Relaxed structures: BN

Biaxial strain was applied to BN in the (0001) plane. Positive strain is tensile. The atoms and the rest of the lattice relaxed, so that the only stress is the imposed one.

BN (P63/mmc), -0.75% biaxial strain in the (0001) plane, relaxed in LDA (GPAW):
{"group": "P6_3/mmc", "cell": {"a": 2.47, "c": 6.484}, "sites": [["B", "2b", 0, 0, 0.25], ["N", "2d", "1/3", "2/3", 0.75]]}

BN (P63/mmc), +0.75% biaxial strain in the (0001) plane, relaxed in LDA (GPAW):
{"group": "P6_3/mmc", "cell": {"a": 2.507, "c": 6.497}, "sites": [["B", "2b", 0, 0, 0.25], ["N", "2d", "1/3", "2/3", 0.75]]}

BN (P63/mmc), +1.5% biaxial strain in the (0001) plane, relaxed in LDA (GPAW):
{"group": "P6_3/mmc", "cell": {"a": 2.526, "c": 6.503}, "sites": [["B", "2b", 0, 0, 0.25], ["N", "2d", "1/3", "2/3", 0.75]]}

BN (P63/mmc), +1.5% biaxial strain in the (0001) plane, other dimensions held, relaxed in LDA (GPAW):
{"group": "P6_3/mmc", "cell": {"a": 2.526, "c": 6.491}, "sites": [["B", "2b", 0, 0, 0.25], ["N", "2d", "1/3", "2/3", 0.75]]}
